Relaxed structures: SrLa2YRu

In SrLa2YRu, every Sr atom was replaced by Ca or Ba. Each began in the structure of SrLa2YRu, and the atoms and the lattice relaxed within its symmetry.

SrLa2YRu (P4/mmm), relaxed in PBEsol (our DFT code):
{"group": "P4/mmm", "cell": {"a": 5.523, "c": 5.599}, "sites": [["La", "2e", 0, 0.5, 0.5], ["Ru", "1d", 0.5, 0.5, 0.5], ["Sr", "1a", 0, 0, 0], ["Y", "1c", 0.5, 0.5, 0]]}

SrLa2YRu (P4/mmm), relaxed in TM (VASP):
{"group": "P4/mmm", "cell": {"a": 5.583, "c": 5.644}, "sites": [["La", "2e", 0, 0.5, 0.5], ["Ru", "1d", 0.5, 0.5, 0.5], ["Sr", "1a", 0, 0, 0], ["Y", "1c", 0.5, 0.5, 0]]}

CaLa2YRu (P4/mmm), relaxed in PBEsol (our DFT code):
{"group": "P4/mmm", "cell": {"a": 5.485, "c": 5.529}, "sites": [["Ca", "1a", 0, 0, 0], ["La", "2e", 0, 0.5, 0.5], ["Ru", "1d", 0.5, 0.5, 0.5], ["Y", "1c", 0.5, 0.5, 0]]}

CaLa2YRu (P4/mmm), relaxed in TM (VASP):
{"group": "P4/mmm", "cell": {"a": 5.538, "c": 5.57}, "sites": [["Ca", "1a", 0, 0, 0], ["La", "2e", 0, 0.5, 0.5], ["Ru", "1d", 0.5, 0.5, 0.5], ["Y", "1c", 0.5, 0.5, 0]]}

BaLa2YRu (P4/mmm), relaxed in PBEsol (our DFT code):
{"group": "P4/mmm", "cell": {"a": 5.531, "c": 5.634}, "sites": [["Ba", "1a", 0, 0, 0], ["La", "2e", 0, 0.5, 0.5], ["Ru", "1d", 0.5, 0.5, 0.5], ["Y", "1c", 0.5, 0.5, 0]]}

BaLa2YRu (P4/mmm), relaxed in TM (VASP):
{"group": "P4/mmm", "cell": {"a": 5.6, "c": 5.684}, "sites": [["Ba", "1a", 0, 0, 0], ["La", "2e", 0, 0.5, 0.5], ["Ru", "1d", 0.5, 0.5, 0.5], ["Y", "1c", 0.5, 0.5, 0]]}

CaLa2YRu (P4/mmm), held on the lattice of SrLa2YRu, relaxed in r2SCAN (our DFT code):
{"group": "P4/mmm", "cell": {"a": 5.617, "c": 5.692}, "sites": [["Ca", "1a", 0, 0, 0], ["La", "2e", 0, 0.5, 0.5], ["Ru", "1d", 0.5, 0.5, 0.5], ["Y", "1c", 0.5, 0.5, 0]]}

CaLa2YRu (P4/mmm), held on the lattice of SrLa2YRu, relaxed in PBEsol (our DFT code):
{"group": "P4/mmm", "cell": {"a": 5.523, "c": 5.599}, "sites": [["Ca", "1a", 0, 0, 0], ["La", "2e", 0, 0.5, 0.5], ["Ru", "1d", 0.5, 0.5, 0.5], ["Y", "1c", 0.5, 0.5, 0]]}

CaLa2YRu (P4/mmm), held on the lattice of SrLa2YRu, relaxed in TM (VASP):
{"group": "P4/mmm", "cell": {"a": 5.583, "c": 5.644}, "sites": [["Ca", "1a", 0, 0, 0], ["La", "2e", 0, 0.5, 0.5], ["Ru", "1d", 0.5, 0.5, 0.5], ["Y", "1c", 0.5, 0.5, 0]]}
